Relaxed structures: Mn3Pt

Films of Mn3Pt with (111) faces were cut to different thicknesses. Each has the bulk's composition, and bare surfaces. The in-plane lattice was held at the bulk's, and all atoms relaxed.

The (111) surface of Mn3Pt (Pm-3m), 4.1 Å film, spin-polarized, relaxed in PBEsol:
8
Lattice="5.0801 0 0 -2.54 4.3995 0 0 0 15.0746" pbc="T T F"
Pt 2.54 1.466 6.512
Mn 0 1.324 6.628
Mn -1.393 3.737 6.628
Mn 1.393 3.737 6.628
Mn 1.147 0.662 8.447
Mn 3.933 0.662 8.447
Mn 2.54 3.075 8.447
Pt 0 2.933 8.563

The (111) surface of Mn3Pt (Pm-3m), 6.2 Å film, spin-polarized, relaxed in PBEsol (doubtful):
12
Lattice="5.0801 0 0 -2.54 4.3995 0 0 0 17.1491" pbc="T T F"
Mn 0 1.421 6.498
Pt 2.54 1.466 6.483
Mn -1.309 3.689 6.498
Mn 1.309 3.689 6.498
Mn 1.27 0.733 8.575
Mn 3.81 0.733 8.575
Pt 0 2.933 8.575
Mn 2.54 2.933 8.575
Pt 0 0 10.666
Mn 2.54 0.045 10.651
Mn 1.309 2.177 10.651
Mn 3.771 2.177 10.651

The (111) surface of Mn3Pt (Pm-3m), 8.3 Å film, spin-polarized, relaxed in PBEsol (doubtful):
16
Lattice="5.0801 0 0 -2.54 4.3995 0 0 0 19.2237" pbc="T T F"
Pt 2.54 1.466 6.42
Mn 0 1.419 6.515
Mn -1.311 3.69 6.515
Mn 1.311 3.69 6.515
Mn 1.209 0.698 8.43
Mn 3.871 0.698 8.43
Mn 2.54 3.004 8.43
Pt 0 2.933 8.636
Pt 0 0 10.588
Mn -1.209 2.235 10.794
Mn 1.209 2.235 10.794
Mn 0 4.329 10.794
Mn 0 1.514 12.709
Mn -1.229 3.642 12.709
Mn 1.229 3.642 12.709
Pt 2.54 1.466 12.804
